Relaxed structures: Pb2CaSbBr2Cl

In Pb2CaSbBr2Cl, every Sb atom was replaced by As or Bi. Each began in the structure of Pb2CaSbBr2Cl, and the atoms and the lattice relaxed within its symmetry.

Pb2CaSbBr2Cl (P4/mmm), relaxed in r2SCAN (our DFT code):
{"group": "P4/mmm", "cell": {"a": 6.177, "c": 6.292}, "sites": [["Br", "2f", 0, 0.5, 0], ["Ca", "1a", 0, 0, 0], ["Cl", "1d", 0.5, 0.5, 0.5], ["Pb", "2e", 0, 0.5, 0.5], ["Sb", "1b", 0, 0, 0.5]]}

Pb2CaSbBr2Cl (P4/mmm), relaxed in PBEsol (our DFT code):
{"group": "P4/mmm", "cell": {"a": 6.098, "c": 6.211}, "sites": [["Br", "2f", 0, 0.5, 0], ["Ca", "1a", 0, 0, 0], ["Cl", "1d", 0.5, 0.5, 0.5], ["Pb", "2e", 0, 0.5, 0.5], ["Sb", "1b", 0, 0, 0.5]]}

Pb2CaSbBr2Cl (P4/mmm), relaxed in LDA (VASP):
{"group": "P4/mmm", "cell": {"a": 6.018, "c": 6.142}, "sites": [["Br", "2f", 0, 0.5, 0], ["Ca", "1a", 0, 0, 0], ["Cl", "1d", 0.5, 0.5, 0.5], ["Pb", "2e", 0, 0.5, 0.5], ["Sb", "1b", 0, 0, 0.5]]}

Pb2CaSbBr2Cl (P4/mmm), relaxed in LAK (VASP):
{"group": "P4/mmm", "cell": {"a": 6.264, "c": 6.382}, "sites": [["Br", "2f", 0, 0.5, 0], ["Ca", "1a", 0, 0, 0], ["Cl", "1d", 0.5, 0.5, 0.5], ["Pb", "2e", 0, 0.5, 0.5], ["Sb", "1b", 0, 0, 0.5]]}

Pb2CaSbBr2Cl (P4/mmm), relaxed in OFR2 (VASP):
{"group": "P4/mmm", "cell": {"a": 6.101, "c": 6.208}, "sites": [["Br", "2f", 0, 0.5, 0], ["Ca", "1a", 0, 0, 0], ["Cl", "1d", 0.5, 0.5, 0.5], ["Pb", "2e", 0, 0.5, 0.5], ["Sb", "1b", 0, 0, 0.5]]}

Pb2CaAsBr2Cl (P4/mmm), relaxed in PBEsol (our DFT code):
{"group": "P4/mmm", "cell": {"a": 5.942, "c": 6.072}, "sites": [["As", "1b", 0, 0, 0.5], ["Br", "2f", 0, 0.5, 0], ["Ca", "1a", 0, 0, 0], ["Cl", "1d", 0.5, 0.5, 0.5], ["Pb", "2e", 0, 0.5, 0.5]]}

Pb2CaAsBr2Cl (P4/mmm), relaxed in LDA (VASP):
{"group": "P4/mmm", "cell": {"a": 5.871, "c": 5.999}, "sites": [["As", "1b", 0, 0, 0.5], ["Br", "2f", 0, 0.5, 0], ["Ca", "1a", 0, 0, 0], ["Cl", "1d", 0.5, 0.5, 0.5], ["Pb", "2e", 0, 0.5, 0.5]]}

Pb2CaAsBr2Cl (P4/mmm), relaxed in LAK (VASP):
{"group": "P4/mmm", "cell": {"a": 6.082, "c": 6.221}, "sites": [["As", "1b", 0, 0, 0.5], ["Br", "2f", 0, 0.5, 0], ["Ca", "1a", 0, 0, 0], ["Cl", "1d", 0.5, 0.5, 0.5], ["Pb", "2e", 0, 0.5, 0.5]]}

Pb2CaAsBr2Cl (P4/mmm), relaxed in OFR2 (VASP):
{"group": "P4/mmm", "cell": {"a": 5.943, "c": 6.066}, "sites": [["As", "1b", 0, 0, 0.5], ["Br", "2f", 0, 0.5, 0], ["Ca", "1a", 0, 0, 0], ["Cl", "1d", 0.5, 0.5, 0.5], ["Pb", "2e", 0, 0.5, 0.5]]}

Pb2CaAsBr2Cl (P4/mmm), relaxed in HSE06 (our DFT code):
{"group": "P4/mmm", "cell": {"a": 6.018, "c": 6.157}, "sites": [["As", "1b", 0, 0, 0.5], ["Br", "2f", 0, 0.5, 0], ["Ca", "1a", 0, 0, 0], ["Cl", "1d", 0.5, 0.5, 0.5], ["Pb", "2e", 0, 0.5, 0.5]]}

Pb2CaBiBr2Cl (P4/mmm), unstable to distortion according to a learned potential, relaxed in PBEsol (our DFT code):
{"group": "P4/mmm", "cell": {"a": 6.155, "c": 6.269}, "sites": [["Bi", "1b", 0, 0, 0.5], ["Br", "2f", 0, 0.5, 0], ["Ca", "1a", 0, 0, 0], ["Cl", "1d", 0.5, 0.5, 0.5], ["Pb", "2e", 0, 0.5, 0.5]]}

Pb2CaBiBr2Cl (P4/mmm), unstable to distortion according to a learned potential, relaxed in LDA (VASP):
{"group": "P4/mmm", "cell": {"a": 6.073, "c": 6.19}, "sites": [["Bi", "1b", 0, 0, 0.5], ["Br", "2f", 0, 0.5, 0], ["Ca", "1a", 0, 0, 0], ["Cl", "1d", 0.5, 0.5, 0.5], ["Pb", "2e", 0, 0.5, 0.5]]}

Pb2CaBiBr2Cl (P4/mmm), unstable to distortion according to a learned potential, relaxed in LAK (VASP):
{"group": "P4/mmm", "cell": {"a": 6.326, "c": 6.462}, "sites": [["Bi", "1b", 0, 0, 0.5], ["Br", "2f", 0, 0.5, 0], ["Ca", "1a", 0, 0, 0], ["Cl", "1d", 0.5, 0.5, 0.5], ["Pb", "2e", 0, 0.5, 0.5]]}

Pb2CaBiBr2Cl (P4/mmm), unstable to distortion according to a learned potential, relaxed in OFR2 (VASP):
{"group": "P4/mmm", "cell": {"a": 6.153, "c": 6.26}, "sites": [["Bi", "1b", 0, 0, 0.5], ["Br", "2f", 0, 0.5, 0], ["Ca", "1a", 0, 0, 0], ["Cl", "1d", 0.5, 0.5, 0.5], ["Pb", "2e", 0, 0.5, 0.5]]}

Pb2CaBiBr2Cl (P4/mmm), unstable to distortion according to a learned potential, relaxed in HISS (our DFT code):
{"group": "P4/mmm", "cell": {"a": 6.204, "c": 6.354}, "sites": [["Bi", "1b", 0, 0, 0.5], ["Br", "2f", 0, 0.5, 0], ["Ca", "1a", 0, 0, 0], ["Cl", "1d", 0.5, 0.5, 0.5], ["Pb", "2e", 0, 0.5, 0.5]]}

Pb2CaBiBr2Cl (P4/mmm), unstable to distortion according to a learned potential, relaxed in HSE06 (our DFT code):
{"group": "P4/mmm", "cell": {"a": 6.224, "c": 6.373}, "sites": [["Bi", "1b", 0, 0, 0.5], ["Br", "2f", 0, 0.5, 0], ["Ca", "1a", 0, 0, 0], ["Cl", "1d", 0.5, 0.5, 0.5], ["Pb", "2e", 0, 0.5, 0.5]]}

Pb2CaAsBr2Cl (P4/mmm), held on the lattice of Pb2CaSbBr2Cl, relaxed in r2SCAN (our DFT code):
{"group": "P4/mmm", "cell": {"a": 6.177, "c": 6.292}, "sites": [["As", "1b", 0, 0, 0.5], ["Br", "2f", 0, 0.5, 0], ["Ca", "1a", 0, 0, 0], ["Cl", "1d", 0.5, 0.5, 0.5], ["Pb", "2e", 0, 0.5, 0.5]]}

Pb2CaAsBr2Cl (P4/mmm), held on the lattice of Pb2CaSbBr2Cl, relaxed in PBEsol (our DFT code):
{"group": "P4/mmm", "cell": {"a": 6.098, "c": 6.211}, "sites": [["As", "1b", 0, 0, 0.5], ["Br", "2f", 0, 0.5, 0], ["Ca", "1a", 0, 0, 0], ["Cl", "1d", 0.5, 0.5, 0.5], ["Pb", "2e", 0, 0.5, 0.5]]}

Pb2CaAsBr2Cl (P4/mmm), held on the lattice of Pb2CaSbBr2Cl, relaxed in LDA (VASP):
{"group": "P4/mmm", "cell": {"a": 6.018, "c": 6.142}, "sites": [["As", "1b", 0, 0, 0.5], ["Br", "2f", 0, 0.5, 0], ["Ca", "1a", 0, 0, 0], ["Cl", "1d", 0.5, 0.5, 0.5], ["Pb", "2e", 0, 0.5, 0.5]]}

Pb2CaAsBr2Cl (P4/mmm), held on the lattice of Pb2CaSbBr2Cl, relaxed in LAK (VASP):
{"group": "P4/mmm", "cell": {"a": 6.263, "c": 6.381}, "sites": [["As", "1b", 0, 0, 0.5], ["Br", "2f", 0, 0.5, 0], ["Ca", "1a", 0, 0, 0], ["Cl", "1d", 0.5, 0.5, 0.5], ["Pb", "2e", 0, 0.5, 0.5]]}

Pb2CaAsBr2Cl (P4/mmm), held on the lattice of Pb2CaSbBr2Cl, relaxed in OFR2 (VASP):
{"group": "P4/mmm", "cell": {"a": 6.1, "c": 6.208}, "sites": [["As", "1b", 0, 0, 0.5], ["Br", "2f", 0, 0.5, 0], ["Ca", "1a", 0, 0, 0], ["Cl", "1d", 0.5, 0.5, 0.5], ["Pb", "2e", 0, 0.5, 0.5]]}

Pb2CaAsBr2Cl (P4/mmm), held on the lattice of Pb2CaSbBr2Cl, relaxed in HSE06 (our DFT code):
{"group": "P4/mmm", "cell": {"a": 6.177, "c": 6.306}, "sites": [["As", "1b", 0, 0, 0.5], ["Br", "2f", 0, 0.5, 0], ["Ca", "1a", 0, 0, 0], ["Cl", "1d", 0.5, 0.5, 0.5], ["Pb", "2e", 0, 0.5, 0.5]]}
